Relaxed structures: Ca2Pt4ZnSn3

In Ca2Pt4ZnSn3, one Sn atom in 9 (4-fold site) was replaced by Al, Cd or In. All runs used one cell of 30 atoms, in which the atoms and the lattice relaxed.

Ca2Pt4ZnSn3 (C222), relaxed in PBEsol:
{"group": "C222", "cell": {"a": 5.927, "b": 6.117, "c": 11.451}, "sites": [["Ca", "4k", 0.25, 0.25, 0.2618], ["Pt", "2a", 0, 0, 0], ["Pt", "2b", 0, 0.5, 0], ["Pt", "4k", 0.25, 0.25, 0.636], ["Sn", "2d", 0, 0, 0.5], ["Sn", "4k", 0.25, 0.25, 0.8623], ["Zn", "2c", 0, 0.5, 0.5]]}

Ca2Pt4ZnSn3 (C222), relaxed in r2SCAN:
{"group": "C222", "cell": {"a": 5.969, "b": 6.395, "c": 11.157}, "sites": [["Ca", "4k", 0.25, 0.25, 0.2577], ["Pt", "2a", 0, 0, 0], ["Pt", "2b", 0, 0.5, 0], ["Pt", "4k", 0.25, 0.25, 0.6322], ["Sn", "2d", 0, 0, 0.5], ["Sn", "4k", 0.25, 0.25, 0.865], ["Zn", "2c", 0, 0.5, 0.5]]}

Al substituting for Sn (4-fold site) in Ca2Pt4ZnSn3 (C222), 1 in 9, relaxed in PBEsol (doubtful: the cells may differ in a second way, such as a distortion that only some of them made, so their differences needn't come from the stated change):
{"group": "C222", "cell": {"a": 5.937, "b": 17.737, "c": 11.598}, "sites": [["Al", "2d", 0, 0, 0.5], ["Ca", "4k", 0.25, 0.25, 0.2671], ["Ca", "8l", 0.2486, 0.4165, 0.7342], ["Pt", "2a", 0, 0, 0], ["Pt", "2b", 0, 0.5, 0], ["Pt", "4g", 0, 0.1667, 0], ["Pt", "4g", 0, 0.3336, 0], ["Pt", "4k", 0.25, 0.25, 0.6354], ["Pt", "8l", 0.2355, 0.0781, 0.3666], ["Sn", "4h", 0, 0.3362, 0.5], ["Sn", "4k", 0.25, 0.25, 0.8594], ["Sn", "8l", 0.2487, 0.0831, 0.141], ["Zn", "2c", 0, 0.5, 0.5], ["Zn", "4h", 0, 0.1644, 0.5]]}

Cd substituting for Sn (4-fold site) in Ca2Pt4ZnSn3 (C222), 1 in 9, relaxed in PBEsol (doubtful: the cells may differ in a second way, such as a distortion that only some of them made, so their differences needn't come from the stated change):
{"group": "C222", "cell": {"a": 5.887, "b": 17.654, "c": 11.845}, "sites": [["Ca", "4k", 0.25, 0.25, 0.2656], ["Ca", "8l", 0.2471, 0.0828, 0.7312], ["Cd", "2d", 0, 0, 0.5], ["Pt", "2a", 0, 0, 0], ["Pt", "2b", 0, 0.5, 0], ["Pt", "4g", 0, 0.1667, 0], ["Pt", "4g", 0, 0.3335, 0], ["Pt", "4k", 0.25, 0.25, 0.6395], ["Pt", "8l", 0.2433, 0.4151, 0.3584], ["Sn", "4h", 0, 0.3327, 0.5], ["Sn", "4k", 0.25, 0.25, 0.8601], ["Sn", "8l", 0.2496, 0.0829, 0.1395], ["Zn", "2c", 0, 0.5, 0.5], ["Zn", "4h", 0, 0.1638, 0.5]]}

Cd substituting for Sn (4-fold site) in Ca2Pt4ZnSn3 (C222), 1 in 9, relaxed in r2SCAN:
{"group": "C222", "cell": {"a": 6.129, "b": 17.852, "c": 11.562}, "sites": [["Ca", "4k", 0.25, 0.25, 0.2609], ["Ca", "8l", 0.2485, 0.0831, 0.7368], ["Cd", "2d", 0, 0, 0.5], ["Pt", "2a", 0, 0, 0], ["Pt", "2b", 0, 0.5, 0], ["Pt", "4g", 0, 0.1668, 0], ["Pt", "4g", 0, 0.3337, 0], ["Pt", "4k", 0.25, 0.25, 0.6364], ["Pt", "8l", 0.2437, 0.415, 0.361], ["Sn", "4h", 0, 0.3329, 0.5], ["Sn", "4k", 0.25, 0.25, 0.863], ["Sn", "8l", 0.2491, 0.083, 0.1364], ["Zn", "2c", 0, 0.5, 0.5], ["Zn", "4h", 0, 0.1638, 0.5]]}

In substituting for Sn (4-fold site) in Ca2Pt4ZnSn3 (C222), 1 in 9, relaxed in PBEsol (doubtful: the cells may differ in a second way, such as a distortion that only some of them made, so their differences needn't come from the stated change):
{"group": "C222", "cell": {"a": 5.937, "b": 17.764, "c": 11.723}, "sites": [["Ca", "4k", 0.25, 0.25, 0.2646], ["Ca", "8l", 0.2487, 0.0831, 0.7344], ["In", "2d", 0, 0, 0.5], ["Pt", "2a", 0, 0, 0], ["Pt", "2b", 0, 0.5, 0], ["Pt", "4g", 0, 0.1667, 0], ["Pt", "4g", 0, 0.3335, 0], ["Pt", "4k", 0.25, 0.25, 0.6385], ["Pt", "8l", 0.2469, 0.4158, 0.3604], ["Sn", "4h", 0, 0.3332, 0.5], ["Sn", "4k", 0.25, 0.25, 0.8607], ["Sn", "8l", 0.2497, 0.0832, 0.1391], ["Zn", "2c", 0, 0.5, 0.5], ["Zn", "4h", 0, 0.1654, 0.5]]}

In substituting for Sn (4-fold site) in Ca2Pt4ZnSn3 (C222), 1 in 9, relaxed in r2SCAN (doubtful: it relaxed to a cell whose proportions differ from the given one's by over 8%):
{"group": "C222", "cell": {"a": 6.297, "b": 17.878, "c": 11.321}, "sites": [["Ca", "4k", 0.25, 0.25, 0.2584], ["Ca", "8l", 0.2492, 0.0833, 0.741], ["In", "2d", 0, 0, 0.5], ["Pt", "2a", 0, 0, 0], ["Pt", "2b", 0, 0.5, 0], ["Pt", "4g", 0, 0.1667, 0], ["Pt", "4g", 0, 0.3336, 0], ["Pt", "4k", 0.25, 0.25, 0.634], ["Pt", "8l", 0.2472, 0.4158, 0.3646], ["Sn", "4h", 0, 0.3331, 0.5], ["Sn", "4k", 0.25, 0.25, 0.8646], ["Sn", "8l", 0.2494, 0.0831, 0.1352], ["Zn", "2c", 0, 0.5, 0.5], ["Zn", "4h", 0, 0.1653, 0.5]]}
